Crystal record: Be2Zn3S4Te (R3m)

This crystal was derived from Mg2Zn3S4Te (R3m; itself made from ZnS by substitution) by replacing Mg by Be.

How was it computed?
The geometry is from r2SCAN (VASP, 450 eV cutoff) under symmetry constraints. Single-point runs followed with the hybrid HSE06 (VASP). Values from PBEsol (VASP) follow a separate relaxation.

Computing times, on virtual CPUs of a shared Intel Xeon server
Method | k-points | One run
r2SCAN (VASP) | 7×7×7 | 4.4 min on 4 CPUs
PBEsol (VASP) | 7×7×7 | 2.6 min on 1 CPU
M08-SO (VASP) | 4×4×4 | 9.1 min on 16 CPUs
HSE06 (VASP) | 4×4×4 | 5.4 min on 16 CPUs
One run is the wall time to compute the 10-atom cell from scratch, at fixed geometry with those k-points, plus any analysis of its bands, orbitals and charges, which differs between methods.

Spin-orbit coupling is left out of the properties listed below, though the crystal holds Te. The formation energy's elemental references include the S8 molecule. Optical values are for the mean permittivity over polarisations, from direct transitions, broadened by 0.1 eV or more, and lack excitons, local fields and phonons. They have a k-mesh of their own (10×10×10), which can leave them a few per cent off. For HSE06 they come from the transitions of r2SCAN, all moved by the difference between the direct gaps, which can jump by a few tenths of an eV where that gap changes its k-point or its bands. The onset of absorption is not the band gap. In tests on known crystals, it was typically 23% too low in PBEsol and 8% too low in r2SCAN, but 9% too high with the hybrid HSE06.

Where are the atoms?
The crystal is trigonal (R3m). Its primitive cell in POSCAR format:
Be2Zn3S4Te
1.0
3.7794 0 0
-1.8897 -3.273 0
0 2.182 -15.4728
Be S Zn Te
2 4 3 1
Direct
0.736 0.4721 0.2081
0.9963 0.9926 0.9888
0.0822 0.1644 0.2466
0.4832 0.9665 0.4497
0.2175 0.4349 0.6524
0.9514 0.9028 0.8542
0.1325 0.2651 0.3976
0.5335 0.067 0.6005
0.2676 0.5352 0.8028
0.6831 0.3661 0.0492

What does the calculation predict?
Method | Band gap (eV) | Formation energy (eV/atom) | Volume per atom (Å³) | Onset of strong absorption (10 per μm), in eV
r2SCAN | 1.89 | −0.875 | 19.14 | 4.15
HSE06 | 2.37 | n/a | n/a | 4.55
PBEsol | 1.38 | −0.729 | 18.78 | 3.64

In r2SCAN the gap is direct; the valence edge is mainly Te p; the conduction edge is mainly S s and Zn s. M08-SO typically makes a semiconductor's gap 1.7 eV too wide. The hybrid M08-SO in the program VASP disagrees on the band gap, giving 4.15 eV.

What is known of its stability?
At 0 K, PBEsol finds no imaginary vibration at the zone centre.